Computed properties of Pd2ZnCdF8 (P-4)

Pd2ZnCdF8 was built from PdZnF4 (I-4) by replacing 50% of the Zn by Cd in an ordered pattern.

The geometry is from PBEsol (our DFT code, 420 eV cutoff) under symmetry constraints. Single-point runs followed with the hybrid HSE06 (VASP). Values from the machine-learned potential PET-MAD-S 1.6 follow a separate relaxation.

Computing times, on virtual CPUs of a shared AMD EPYC server
Method | k-points | One run
PBEsol (our DFT code) | 6×4×4 | 28 s on 1 CPU
r2SCAN (our DFT code) | 6×4×4 | 35 s on 1 CPU
SCAN+rVV10 (VASP) | 6×4×4 | not given
HSEsol (VASP) | 3×2×2 | not given
HSE06 (VASP) | 3×2×2 | not given
PET-MAD-S 1.6 | n/a | under 1 s on 1 CPU
One run is the wall time to compute the 12-atom cell from scratch, at fixed geometry with those k-points, plus any analysis of its bands, orbitals and charges, which differs between methods.

The cell's proportions changed by 33% as it relaxed. A machine-learned potential finds that this structure, once disturbed, distorts and gains at least 9 meV per atom.

Property | Method and value
Band gap (eV) | PBEsol gives 1.83, HSE06 gives 4.13
Formation energy (eV/atom) | PBEsol gives −1.556, PET-MAD-S 1.6 gives −1.848
Volume per atom (Å³) | PBEsol gives 15.91, PET-MAD-S 1.6 gives 15.00
Long-wavelength refractive index | PBEsol gives 1.68

In PBEsol the gap is indirect; the valence edge is mainly Pd d; the conduction edge is mainly Pd d and F p. LDA in the program GPAW disagrees on the volume per atom, giving 13.45 Å³. The hybrid HSEsol in our DFT code has no result, as its cell changes shape by over a third as it relaxes. The hybrid HSE06 in our DFT code has no result, as it relaxes the crystal to another structure.

At 0 K, PBEsol finds a vibration that is very soft or unstable.

The crystal is tetragonal (P-4). Its primitive cell in POSCAR format:
Pd2ZnCdF8
1.0
0 0 5.3727
-5.9613 0 0
0 -5.9613 0
F Cd Zn Pd
8 1 1 2
Direct
0.7333 0.7869 0.8396
0.2716 0.296 0.3523
0.2667 0.1604 0.7869
0.7284 0.6477 0.296
0.2716 0.704 0.6477
0.7333 0.2131 0.1604
0.7284 0.3523 0.704
0.2667 0.8396 0.2131
0 0 0
0.5 0.5 0.5
0.2707 0 0.5
0.7293 0.5 0